Nb6SnIr (Pm-3)

This crystal was built from Nb3Ir (Pm-3n) by replacing 50% of the Ir by Sn in an ordered pattern.

How was it computed?
VASP relaxed the cell in PBEsol, with PBE PAW potentials (Nb_sv, Sn_d, Ir), a 450 eV cutoff, Gaussian smearing of 0.1 eV. A copy was also relaxed with the machine-learned potential PET-OMAD-S.

Computing times, on virtual CPUs of a shared Intel Xeon server
Method | k-points | One run
PBEsol (VASP) | 7×7×7 | not given
SCAN (GPAW) | 7×7×7 | 2.4 min on 6 CPUs
PET-OMAD-S | n/a | under 1 s on 1 CPU
One run is the wall time to compute the 8-atom cell from scratch, at fixed geometry with those k-points, plus any analysis of its bands, orbitals and charges, which differs between methods.

The thermal expansion is from quasi-harmonic theory to first order, for the perfect crystal. Against 85 measured crystals, PBEsol's mean coefficient was typically 8% off in insulators and 12% in metals, mostly too low, and one time in ten a quarter off or more. The phonons were computed in supercells, with k-meshes of their own and a smearing of 0.3 eV. The learned potential's expansion is only a rough guide: typically 10% off PBEsol's, and at times a third or more. A metal's electrons add a small part, which the learned potential leaves out. The heat capacity is that of harmonic phonons and any free electrons at the static lattice, with the work of expansion. Against 97 measured crystals, PBEsol's heat capacity was typically 1.5% off, and one time in ten 5% or more.

Where are the atoms?
The crystal is cubic (Pm-3). Its primitive cell in JSON:
{"lattice_angstrom": [[5.1769, 0.0, 0.0], [0.0, 5.1769, 0.0], [0.0, 0.0, 5.1769]], "species": ["Nb", "Nb", "Nb", "Nb", "Nb", "Nb", "Sn", "Ir"], "fractional": [[0.5, 0.2427, 0.0], [0.5, 0.7573, 0.0], [0.2427, 0.0, 0.5], [0.7573, 0.0, 0.5], [0.0, 0.5, 0.2427], [0.0, 0.5, 0.7573], [0.5, 0.5, 0.5], [0.0, 0.0, 0.0]]}

What does the calculation predict?
Property | PBEsol | PET-OMAD-S
Formation energy (eV/atom) | −0.294 | −0.288
Volume per atom (Å³) | 17.34 | 17.41
Mean linear thermal expansion coefficient at 300 K (10⁻⁶/K) | 6.87 | 7.82
Heat capacity at constant pressure at 300 K (J/(K·mol of atoms)) | 24.7 | 24.2

It has no band gap in PBEsol, and the states at the Fermi level are mainly Nb d.

What is known of its stability?
At 0 K, PBEsol finds no imaginary vibration at the zone centre.